Relaxed structures: Ti3Sn

The amount of Zn in Ti3Sn was varied, by putting it in place of one Sn atom in cells of 32 and 16 atoms. In each cell the atoms and the lattice relaxed.

Zn substituting for Sn in Ti3Sn (Pm-3m), 12.5% Zn, relaxed in r2SCAN:
{"group": "Pm-3m", "cell": {"a": 8.27}, "sites": [["Sn", "1b", 0.5, 0.5, 0.5], ["Sn", "3c", 0, 0.5, 0.5], ["Sn", "3d", 0, 0, 0.5], ["Ti", "12i", 0, 0.2457, 0.2457], ["Ti", "12j", 0.2491, 0.2491, 0.5], ["Zn", "1a", 0, 0, 0]]}

Zn substituting for Sn in Ti3Sn (Pm-3m), 12.5% Zn, relaxed in PBEsol:
{"group": "Pm-3m", "cell": {"a": 8.188}, "sites": [["Sn", "1b", 0.5, 0.5, 0.5], ["Sn", "3c", 0, 0.5, 0.5], ["Sn", "3d", 0, 0, 0.5], ["Ti", "12i", 0, 0.245, 0.245], ["Ti", "12j", 0.2486, 0.2486, 0.5], ["Zn", "1a", 0, 0, 0]]}

Zn substituting for Sn in Ti3Sn (Pm-3m), 12.5% Zn, relaxed in HSE06:
{"group": "Pm-3m", "cell": {"a": 8.258}, "sites": [["Sn", "1b", 0.5, 0.5, 0.5], ["Sn", "3c", 0, 0.5, 0.5], ["Sn", "3d", 0, 0, 0.5], ["Ti", "12i", 0, 0.247, 0.247], ["Ti", "12j", 0.2496, 0.2496, 0.5], ["Zn", "1a", 0, 0, 0]]}

Zn substituting for Sn in Ti3Sn (Pm-3m), 25% Zn, relaxed in r2SCAN:
{"group": "Im-3m", "cell": {"a": 8.23}, "sites": [["Sn", "6b", 0, 0, 0.5], ["Ti", "24h", 0, 0.2468, 0.2468], ["Zn", "2a", 0, 0, 0]]}

Zn substituting for Sn in Ti3Sn (Pm-3m), 25% Zn, relaxed in PBEsol:
{"group": "Im-3m", "cell": {"a": 8.146}, "sites": [["Sn", "6b", 0, 0, 0.5], ["Ti", "24h", 0, 0.2467, 0.2467], ["Zn", "2a", 0, 0, 0]]}

Zn substituting for Sn in Ti3Sn (Pm-3m), 25% Zn, relaxed in HSE06:
{"group": "Im-3m", "cell": {"a": 8.222}, "sites": [["Sn", "6b", 0, 0, 0.5], ["Ti", "24h", 0, 0.2475, 0.2475], ["Zn", "2a", 0, 0, 0]]}
